Relaxed structures: Ca2Mg2HfScGe4

Biaxial strain was applied to Ca2Mg2HfScGe4 in the (001) plane. Positive strain is tensile. Indices refer to the conventional cell of the ordered crystal (Amm2). The atoms and the rest of the lattice relaxed, so that the only stress is the imposed one.

Ca2Mg2HfScGe4 (Amm2), -1.6% biaxial strain in the (001) plane, relaxed in PBEsol (VASP):
{"group": "Amm2", "cell": {"a": 4.03, "b": 10.086, "c": 9.869}, "sites": [["Ca", "4e", 0.5, 0.1754, 0.4997], ["Ge", "2a", 0, 0, 0.365], ["Ge", "2a", 0, 0, 0.6313], ["Ge", "4d", 0, 0.1203, 0.0029], ["Hf", "2b", 0.5, 0, 0.1709], ["Mg", "4d", 0, 0.2491, 0.2497], ["Sc", "2b", 0.5, 0, 0.8281]]}

Ca2Mg2HfScGe4 (Amm2), -0.8% biaxial strain in the (001) plane, relaxed in PBEsol (VASP):
{"group": "Amm2", "cell": {"a": 4.063, "b": 10.168, "c": 9.83}, "sites": [["Ca", "4e", 0.5, 0.1752, 0.4998], ["Ge", "2a", 0, 0, 0.3646], ["Ge", "2a", 0, 0, 0.6316], ["Ge", "4d", 0, 0.1198, 0.0029], ["Hf", "2b", 0.5, 0, 0.1708], ["Mg", "4d", 0, 0.249, 0.2498], ["Sc", "2b", 0.5, 0, 0.8279]]}

Ca2Mg2HfScGe4 (Amm2), +0.8% biaxial strain in the (001) plane, relaxed in PBEsol (VASP):
{"group": "Amm2", "cell": {"a": 4.129, "b": 10.332, "c": 9.758}, "sites": [["Ca", "4e", 0.5, 0.1748, 0.5], ["Ge", "2a", 0, 0, 0.3638], ["Ge", "2a", 0, 0, 0.6322], ["Ge", "4d", 0, 0.119, 0.0029], ["Hf", "2b", 0.5, 0, 0.1706], ["Mg", "4d", 0, 0.2488, 0.25], ["Sc", "2b", 0.5, 0, 0.8275]]}

Ca2Mg2HfScGe4 (Amm2), +1.6% biaxial strain in the (001) plane, relaxed in PBEsol (VASP):
{"group": "Amm2", "cell": {"a": 4.162, "b": 10.414, "c": 9.725}, "sites": [["Ca", "4e", 0.5, 0.1746, 0.5001], ["Ge", "2a", 0, 0, 0.3634], ["Ge", "2a", 0, 0, 0.6325], ["Ge", "4d", 0, 0.1185, 0.0029], ["Hf", "2b", 0.5, 0, 0.1705], ["Mg", "4d", 0, 0.2488, 0.2501], ["Sc", "2b", 0.5, 0, 0.8273]]}

Ca2Mg2HfScGe4 (Amm2), +1.6% biaxial strain in the (001) plane, other dimensions held, relaxed in PBEsol (VASP):
{"group": "Amm2", "cell": {"a": 4.162, "b": 10.414, "c": 9.793}, "sites": [["Ca", "4e", 0.5, 0.1745, 0.5001], ["Ge", "2a", 0, 0, 0.3632], ["Ge", "2a", 0, 0, 0.6324], ["Ge", "4d", 0, 0.1185, 0.0031], ["Hf", "2b", 0.5, 0, 0.1704], ["Mg", "4d", 0, 0.2488, 0.25], ["Sc", "2b", 0.5, 0, 0.8275]]}
